Relaxed structures: WSeTe

One point defect at a time was put into WSeTe: Se vacancy; Te vacancy; Se-on-Te antisite. The perfect cell has 24 atoms. Its lattice was held, and the atoms relaxed.

WSeTe (Pmmn), relaxed in r2SCAN+rVV10 (our DFT code):
{"group": "Pmmn", "origin": 2, "cell": {"a": 3.419, "b": 13.868, "c": 5.917}, "sites": [["Se", "4e", 0.25, 0.6307, 0.0942], ["Te", "4e", 0.25, 0.1192, 0.4016], ["W", "2a", 0.25, 0.25, 0.0589], ["W", "2b", 0.25, 0.75, 0.4178]]}

WSeTe (Pmmn), relaxed in rVV10 (our DFT code):
{"group": "Pmmn", "origin": 2, "cell": {"a": 3.476, "b": 13.893, "c": 6.011}, "sites": [["Se", "4e", 0.25, 0.6286, 0.0954], ["Te", "4e", 0.25, 0.1173, 0.4002], ["W", "2a", 0.25, 0.25, 0.0571], ["W", "2b", 0.25, 0.75, 0.4188]]}

WSeTe (Pmmn), relaxed in LDA (VASP):
{"group": "Pmmn", "origin": 2, "cell": {"a": 3.368, "b": 13.546, "c": 5.821}, "sites": [["Se", "4e", 0.25, 0.6276, 0.0937], ["Te", "4e", 0.25, 0.1154, 0.4022], ["W", "2a", 0.25, 0.25, 0.0602], ["W", "2b", 0.25, 0.75, 0.4184]]}

WSeTe (Pmmn), relaxed in rev-vdW-DF2 (CP2K):
{"group": "Pmmn", "origin": 2, "cell": {"a": 3.453, "b": 13.969, "c": 5.968}, "sites": [["Se", "4e", 0.25, 0.6301, 0.0962], ["Te", "4e", 0.25, 0.1183, 0.3997], ["W", "2a", 0.25, 0.25, 0.0556], ["W", "2b", 0.25, 0.75, 0.4186]]}

A neutral Se vacancy in WSeTe (Pmmn), 24-atom cell, relaxed in r2SCAN+rVV10 (our DFT code):
23
Lattice="-3.4193 0 -5.9171 3.4193 0 -5.9171 0 -13.8676 0" pbc="T T T"
Te 0 -12.057 -8.285
Te 0 -1.819 -8.276
W 0 -6.93 -8.243
Se 0 -8.694 -6.468
W 0 -13.866 -6.254
W -1.615 -6.94 -5.659
W 1.615 -6.94 -5.659
Se -1.711 -12.215 -5.347
Se 1.711 -12.215 -5.347
Se -1.71 -1.654 -5.349
Se 1.71 -1.654 -5.349
Te -1.746 -8.697 -3.565
Te 1.746 -8.697 -3.565
Te -1.711 -5.131 -3.556
Te 1.711 -5.131 -3.556
W -1.71 -0.005 -3.431
W 1.71 -0.005 -3.431
W 0 -6.929 -2.492
Te 0 -12.055 -2.367
Te 0 -1.821 -2.366
Se 0 -5.291 -0.586
Se 0 -8.547 -0.535
W 0 -0.002 -0.339

A neutral Se vacancy in WSeTe (Pmmn), 24-atom cell, relaxed in rVV10 (our DFT code):
23
Lattice="-3.4757 0 -6.0112 3.4757 0 -6.0112 0 -13.8934 0" pbc="T T T"
Te 0 -12.053 -8.409
W 0 -6.939 -8.359
Te 0 -1.849 -8.397
Se 0 -8.761 -6.579
W 0 -13.891 -6.342
W -1.624 -6.949 -5.775
W 1.624 -6.949 -5.775
Se -1.739 -12.208 -5.423
Se 1.739 -12.208 -5.423
Se -1.737 -1.685 -5.426
Se 1.737 -1.685 -5.426
Te -1.773 -8.73 -3.633
Te 1.773 -8.73 -3.633
Te -1.74 -5.115 -3.626
Te 1.74 -5.115 -3.626
W -1.738 -0.004 -3.479
W 1.738 -0.004 -3.479
W 0 -6.937 -2.536
Te 0 -12.049 -2.395
Te 0 -1.85 -2.393
Se 0 -8.583 -0.552
Se 0 -5.27 -0.6
W 0 -0.001 -0.333

A neutral Se vacancy in WSeTe (Pmmn), 24-atom cell, relaxed in rev-vdW-DF2 (CP2K):
23
Lattice="-3.4529 0 -5.9678 3.4529 0 -5.9678 0 -13.9693 0" pbc="T T T"
Te 0 -12.131 -8.338
W 0 -6.977 -8.291
Te 0 -1.844 -8.327
Se 0 -8.798 -6.541
W 0 -13.966 -6.28
W -1.611 -6.991 -5.758
W 1.611 -6.991 -5.758
Se -1.728 -12.295 -5.372
Se 1.728 -12.295 -5.372
Se -1.727 -1.671 -5.374
Se 1.727 -1.671 -5.374
Te -1.763 -8.765 -3.617
Te 1.763 -8.765 -3.617
Te -1.729 -5.16 -3.611
Te 1.729 -5.16 -3.611
W -1.726 -0.002 -3.448
W 1.726 -0.002 -3.448
W 0 -6.978 -2.526
Te 0 -12.126 -2.368
Te 0 -1.844 -2.366
Se 0 -8.614 -0.564
Se 0 -5.325 -0.61
W 0 0.001 -0.314

A neutral Te vacancy in WSeTe (Pmmn), 24-atom cell, relaxed in r2SCAN+rVV10 (our DFT code):
23
Lattice="-3.4193 0 -5.9171 3.4193 0 -5.9171 0 -13.8676 0" pbc="T T T"
W 0.145 -6.898 -8.447
Te -0.003 -12.084 -8.292
Te 0.007 -1.846 -8.299
Se -0.04 -8.509 -6.502
Se 0.007 -5.261 -6.468
W 0 -0.034 -6.268
W 1.71 -6.899 -5.563
Se -1.71 -12.245 -5.365
Se 1.71 -12.246 -5.359
W -1.71 -6.9 -5.444
Se -1.71 -1.688 -5.356
Se 1.71 -1.686 -5.36
Te -1.71 -8.828 -3.557
Te 1.71 -8.657 -3.487
Te 1.71 -5.111 -3.53
W -1.71 -0.023 -3.446
W 1.71 -0.034 -3.444
W -0.145 -6.898 -2.53
Te 0.003 -12.084 -2.375
Te -0.007 -1.846 -2.382
Se 0.04 -8.509 -0.585
Se -0.007 -5.261 -0.551
W 0 -0.034 -0.351

A neutral Te vacancy in WSeTe (Pmmn), 24-atom cell, relaxed in rVV10 (our DFT code):
23
Lattice="-3.4757 0 -6.0112 3.4757 0 -6.0112 0 -13.8934 0" pbc="T T T"
W 0.172 -6.901 -8.597
Te -0.004 -12.083 -8.416
Te 0.009 -1.881 -8.425
Se -0.042 -8.539 -6.612
Se 0.004 -5.237 -6.578
W -0.001 -0.039 -6.358
W 1.738 -6.903 -5.664
W -1.738 -6.903 -5.516
Se -1.738 -12.244 -5.445
Se 1.738 -12.244 -5.438
Se -1.738 -1.725 -5.434
Se 1.738 -1.722 -5.439
Te -1.738 -8.892 -3.624
Te 1.738 -8.683 -3.55
Te 1.738 -5.092 -3.592
W -1.738 -0.026 -3.496
W 1.738 -0.038 -3.494
W -0.172 -6.901 -2.586
Te 0.004 -12.083 -2.405
Te -0.009 -1.881 -2.413
Se 0.042 -8.539 -0.601
Se -0.004 -5.237 -0.566
W 0.001 -0.039 -0.347

A neutral Te vacancy in WSeTe (Pmmn), 24-atom cell, relaxed in rev-vdW-DF2 (CP2K):
23
Lattice="-3.4529 0 -5.9678 3.4529 0 -5.9678 0 -13.9693 0" pbc="T T T"
W 0.179 -6.939 -8.528
Te -0.004 -12.163 -8.357
Te 0.008 -1.876 -8.365
Se -0.039 -8.567 -6.566
Se 0.006 -5.289 -6.53
W 0 -0.038 -6.307
W 1.726 -6.944 -5.627
W -1.726 -6.943 -5.483
Se -1.726 -12.331 -5.404
Se 1.726 -12.331 -5.398
Se -1.726 -1.712 -5.395
Se 1.726 -1.709 -5.399
Te -1.726 -8.933 -3.601
Te 1.726 -5.137 -3.563
Te 1.726 -8.714 -3.521
W -1.726 -0.027 -3.477
W 1.726 -0.038 -3.474
W -0.179 -6.939 -2.56
Te 0.004 -12.163 -2.389
Te -0.008 -1.876 -2.397
Se 0.039 -8.567 -0.598
Se -0.006 -5.289 -0.562
W 0 -0.038 -0.339

A neutral Se-on-Te antisite in WSeTe (Pmmn), 24-atom cell, relaxed in r2SCAN+rVV10 (our DFT code):
24
Lattice="-3.4193 0 -5.9171 3.4193 0 -5.9171 0 -13.8676 0" pbc="T T T"
W 0.029 -6.893 -8.399
Te -0.002 -12.072 -8.302
Te 0.006 -1.835 -8.306
Se -0.008 -8.537 -6.47
Se -0.003 -5.243 -6.464
W -0.001 -0.021 -6.276
W 1.71 -6.895 -5.559
W -1.71 -6.893 -5.523
Se -1.71 -12.232 -5.371
Se 1.71 -12.234 -5.368
Se -1.71 -1.676 -5.366
Se 1.71 -1.673 -5.369
Te -1.71 -8.753 -3.531
Te 1.71 -8.699 -3.525
Se -1.71 -5.295 -3.527
Te 1.71 -5.086 -3.529
W -1.71 -0.014 -3.455
W 1.71 -0.021 -3.452
W -0.029 -6.893 -2.482
Te 0.002 -12.072 -2.385
Te -0.006 -1.835 -2.389
Se 0.008 -8.537 -0.553
Se 0.003 -5.243 -0.547
W 0.001 -0.021 -0.359

A neutral Se-on-Te antisite in WSeTe (Pmmn), 24-atom cell, relaxed in rVV10 (our DFT code):
24
Lattice="-3.4757 0 -6.0112 3.4757 0 -6.0112 0 -13.8934 0" pbc="T T T"
W 0.03 -6.904 -8.539
Te -0.002 -12.068 -8.424
Te 0.007 -1.867 -8.43
Se -0.008 -8.581 -6.581
Se -0.003 -5.224 -6.575
W -0.002 -0.022 -6.366
W 1.738 -6.908 -5.658
W -1.738 -6.905 -5.62
Se -1.738 -12.227 -5.449
Se 1.738 -12.229 -5.446
Se -1.738 -1.71 -5.443
Se 1.738 -1.705 -5.447
Te -1.738 -8.797 -3.597
Te 1.738 -8.741 -3.59
Se -1.738 -5.277 -3.591
Te 1.738 -5.069 -3.595
W -1.738 -0.015 -3.504
W 1.738 -0.022 -3.5
W -0.03 -6.904 -2.528
Te 0.002 -12.068 -2.413
Te -0.007 -1.867 -2.419
Se 0.008 -8.581 -0.57
Se 0.003 -5.224 -0.563
W 0.002 -0.022 -0.354

A neutral Se-on-Te antisite in WSeTe (Pmmn), 24-atom cell, relaxed in LDA (VASP):
24
Lattice="-3.3684 0 -5.8206 3.3684 0 -5.8206 0 -13.5461 0" pbc="T T T"
W 0.025 -6.733 -8.263
Te -0.002 -11.739 -8.17
Te 0.007 -1.844 -8.175
Se -0.008 -8.382 -6.361
Se -0.003 -5.082 -6.356
W -0.001 -0.02 -6.182
W 1.684 -6.737 -5.46
W -1.684 -6.733 -5.427
Se -1.684 -11.906 -5.288
Se 1.684 -11.909 -5.284
Se -1.684 -1.677 -5.281
Se 1.684 -1.674 -5.285
Te -1.684 -8.599 -3.47
Te 1.684 -8.551 -3.464
Se -1.684 -5.128 -3.465
Te 1.684 -4.917 -3.469
W -1.684 -0.011 -3.396
W 1.684 -0.02 -3.392
W -0.025 -6.733 -2.442
Te -0.007 -1.844 -2.355
Te 0.002 -11.739 -2.349
Se 0.008 -8.382 -0.54
Se 0.003 -5.082 -0.535
W 0.001 -0.02 -0.361

A neutral Se-on-Te antisite in WSeTe (Pmmn), 24-atom cell, relaxed in rev-vdW-DF2 (CP2K):
24
Lattice="-3.4529 0 -5.9678 3.4529 0 -5.9678 0 -13.9693 0" pbc="T T T"
W 0.033 -6.939 -8.472
Te -0.002 -12.15 -8.366
Te 0.007 -1.864 -8.372
Se -0.007 -8.603 -6.533
Se -0.002 -5.271 -6.526
W -0.002 -0.024 -6.316
W -1.726 -6.94 -5.581
W 1.726 -6.943 -5.62
Se -1.726 -12.316 -5.41
Se 1.726 -12.319 -5.407
Se -1.726 -1.7 -5.405
Se 1.726 -1.694 -5.408
Te -1.726 -8.831 -3.568
Te 1.726 -8.771 -3.561
Se -1.726 -5.327 -3.563
Te 1.726 -5.108 -3.566
W -1.726 -0.017 -3.485
W 1.726 -0.024 -3.481
W -0.033 -6.939 -2.505
Te 0.002 -12.15 -2.399
Te -0.007 -1.864 -2.404
Se 0.007 -8.603 -0.565
Se 0.002 -5.271 -0.559
W 0.002 -0.024 -0.348
